Relaxed structures: TaCuAl

In TaCuAl, every Ta atom was replaced by Ti, Mo or W. Each began in the structure of TaCuAl, and the atoms and the lattice relaxed within its symmetry.

TaCuAl (Imma), relaxed in BEEF-vdW (VASP):
{"group": "Imma", "cell": {"a": 4.953, "b": 5.095, "c": 6.991}, "sites": [["Al", "4a", 0, 0, 0], ["Cu", "4d", 0.25, 0.25, 0.75], ["Ta", "4e", 0, 0.25, 0.3724]]}

TiCuAl (Imma), spin-polarized, relaxed in BEEF-vdW (VASP):
{"group": "Imma", "cell": {"a": 4.975, "b": 5.135, "c": 6.976}, "sites": [["Al", "4a", 0, 0, 0], ["Cu", "4d", 0.25, 0.25, 0.75], ["Ti", "4e", 0, 0.25, 0.3729]]}

MoCuAl (Imma), relaxed in PBEsol (our DFT code):
{"group": "Imma", "cell": {"a": 4.748, "b": 4.976, "c": 6.754}, "sites": [["Al", "4a", 0, 0, 0], ["Cu", "4d", 0.25, 0.25, 0.75], ["Mo", "4e", 0, 0.25, 0.3692]]}

MoCuAl (Imma), relaxed in BEEF-vdW (VASP):
{"group": "Imma", "cell": {"a": 4.809, "b": 5.046, "c": 6.854}, "sites": [["Al", "4a", 0, 0, 0], ["Cu", "4d", 0.25, 0.25, 0.75], ["Mo", "4e", 0, 0.25, 0.368]]}

WCuAl (Imma), relaxed in BEEF-vdW (VASP):
{"group": "Imma", "cell": {"a": 4.816, "b": 5.005, "c": 6.827}, "sites": [["Al", "4a", 0, 0, 0], ["Cu", "4d", 0.25, 0.25, 0.75], ["W", "4e", 0, 0.25, 0.3707]]}

WCuAl (Imma), held on the lattice of TaCuAl, relaxed in r2SCAN (our DFT code):
{"group": "Imma", "cell": {"a": 4.915, "b": 5.047, "c": 6.926}, "sites": [["Al", "4a", 0, 0, 0], ["Cu", "4d", 0.25, 0.25, 0.75], ["W", "4e", 0, 0.25, 0.3709]]}

WCuAl (Imma), held on the lattice of TaCuAl, relaxed in PBEsol (our DFT code):
{"group": "Imma", "cell": {"a": 4.895, "b": 5.03, "c": 6.898}, "sites": [["Al", "4a", 0, 0, 0], ["Cu", "4d", 0.25, 0.25, 0.75], ["W", "4e", 0, 0.25, 0.3709]]}

WCuAl (Imma), held on the lattice of TaCuAl, relaxed in BEEF-vdW (VASP):
{"group": "Imma", "cell": {"a": 4.953, "b": 5.095, "c": 6.99}, "sites": [["Al", "4a", 0, 0, 0], ["Cu", "4d", 0.25, 0.25, 0.75], ["W", "4e", 0, 0.25, 0.3697]]}
